Computed properties of Mg2BiNbN4 (I-4m2)

The starting structure is that of MgZrN2 (I4_1/amd), with Zr replaced by equal parts of Bi and Nb in one ordered arrangement.

Method
We optimised the atoms and lattice with plane-wave PBEsol in VASP, keeping the symmetry. For comparison we relaxed it with the machine-learned potential PET-OMat-S.

Computing times, on virtual CPUs of a shared server
Method | k-points | One run
PBEsol (VASP) | 9×9×9 | 2.6 min on 1 CPU
SCAN (VASP) | 9×9×9 | 6.3 min on 1 CPU
PET-OMat-S | n/a | under 1 s on 1 CPU
One run is the wall time to compute the 8-atom cell from scratch, at fixed geometry with those k-points, plus any analysis of its bands, orbitals and charges, which differs between methods.

A machine-learned potential finds that this structure, once disturbed, distorts and gains at least 144 meV per atom. The density of states is a broadened average over interpolated bands, and can be 20% or more from the value at the Fermi level itself.

Structure
Tetragonal, I-4m2 (No. 119), with a = 4.511 Å, c = 9.385 Å
N 4f (1/2, 0, 0.009), 4e (0, 0, 0.223)
Mg 2b (0, 0, 1/2), 2d (1/2, 0, 1/4)
Nb 2a (0, 0, 0)
Bi 2c (0, 1/2, 1/4)

Properties
Property | Method and value
Formation energy (eV/atom) | PBEsol gives −0.484, PET-OMat-S gives −0.359
Volume per atom (Å³) | PBEsol gives 11.94, PET-OMat-S gives 12.37
Density of states at E_F (states/eV per atom) | PBEsol gives 0.15

It has no band gap in PBEsol, and the states at the Fermi level are mainly Nb d and N p.

Stability
At 0 K, PET-OMat-S finds it unstable, with imaginary vibration at the zone centre (down to 254i cm⁻¹).